Relaxed structures: Pt2Ag3

Films of Pt2Ag3 were cut with (001) or (110) faces. Each has the bulk's composition, and bare surfaces. Indices refer to the conventional cell of the ordered crystal (P42/m). On the cubic axes of the simpler crystal in which Ag and Pt aren't told apart, (001) is of the type {100} and (110) is of the type {210}. The in-plane lattice was held at the bulk's, and all atoms relaxed.

Pt2Ag3 (P42/m), relaxed in PBEsol:
{"group": "P4_2/m", "cell": {"a": 6.309, "c": 3.995}, "sites": [["Ag", "2c", 0, 0.5, 0], ["Ag", "4j", 0.2955, 0.4028, 0.5], ["Pt", "4j", 0.0968, 0.8095, 0.5]]}

The (001) surface of Pt2Ag3 (P42/m), 8.0 Å film, relaxed in r2SCAN:
20
Lattice="6.3692 0 0 0 6.3692 0 0 0 18.9928" pbc="T T F"
Ag 3.759 1.799 6.413
Ag 0 3.185 6.443
Ag 2.61 4.57 6.413
Pt 1.195 0.633 6.599
Pt 5.174 5.736 6.599
Ag 3.185 0 8.518
Pt 5.726 1.225 8.493
Ag 1.891 2.608 8.454
Ag 4.478 3.762 8.454
Pt 0.643 5.145 8.493
Pt 1.225 0.643 10.5
Ag 3.762 1.891 10.539
Ag 0 3.185 10.475
Ag 2.608 4.478 10.539
Pt 5.145 5.726 10.5
Pt 5.736 1.195 12.394
Pt 0.633 5.174 12.394
Ag 3.185 0 12.55
Ag 1.799 2.61 12.58
Ag 4.57 3.759 12.58

The (001) surface of Pt2Ag3 (P42/m), 8.0 Å film, relaxed in PBEsol:
20
Lattice="6.309 0 0 0 6.309 0 0 0 18.9928" pbc="T T F"
Ag 3.73 1.796 6.449
Ag 2.579 4.512 6.449
Ag 0 3.154 6.48
Pt 1.19 0.622 6.621
Pt 5.119 5.687 6.621
Ag 3.154 0 8.524
Pt 5.672 1.221 8.502
Ag 1.877 2.576 8.468
Ag 4.432 3.733 8.468
Pt 0.637 5.088 8.502
Pt 1.221 0.637 10.491
Ag 3.733 1.877 10.525
Ag 0 3.154 10.469
Ag 2.576 4.432 10.525
Pt 5.088 5.672 10.491
Pt 5.687 1.19 12.372
Pt 0.622 5.119 12.372
Ag 3.154 0 12.513
Ag 1.796 2.579 12.543
Ag 4.512 3.73 12.543

The (110) surface of Pt2Ag3 (P42/m), 8.9 Å film, relaxed in r2SCAN:
20
Lattice="4.0341 0 0 0 9.0074 0 0 0 21.0865" pbc="T T F"
Ag 0 5.849 6.627
Pt 2.017 1.102 6.657
Ag 2.017 3.945 7.333
Pt 0 8.582 7.371
Ag 0 2.261 8.243
Ag 2.017 6.779 8.228
Ag 2.017 0.475 9.257
Pt 0 4.901 9.25
Pt 2.017 3.218 10.137
Ag 0 7.605 10.054
Ag 0 1.402 11.033
Pt 2.017 5.79 10.95
Pt 0 4.107 11.836
Ag 2.017 8.533 11.829
Ag 0 6.746 12.843
Ag 2.017 2.228 12.858
Pt 0 0.426 13.715
Ag 2.017 5.062 13.753
Pt 2.017 7.905 14.43
Ag 0 3.159 14.46

The (110) surface of Pt2Ag3 (P42/m), 8.9 Å film, relaxed in PBEsol:
20
Lattice="3.9952 0 0 0 8.9222 0 0 0 21.0865" pbc="T T F"
Pt 1.998 1.125 6.696
Ag 0 5.802 6.659
Ag 1.998 3.923 7.362
Pt 0 8.508 7.404
Ag 0 2.245 8.272
Ag 1.998 6.717 8.255
Ag 1.998 0.466 9.266
Pt 0 4.865 9.258
Pt 1.998 3.183 10.131
Ag 0 7.54 10.062
Ag 0 1.382 11.024
Pt 1.998 5.739 10.956
Pt 0 4.057 11.828
Ag 1.998 8.456 11.82
Ag 1.998 2.205 12.832
Ag 0 6.677 12.815
Pt 0 0.414 13.682
Ag 1.998 4.999 13.724
Ag 0 3.121 14.428
Pt 1.998 7.797 14.39
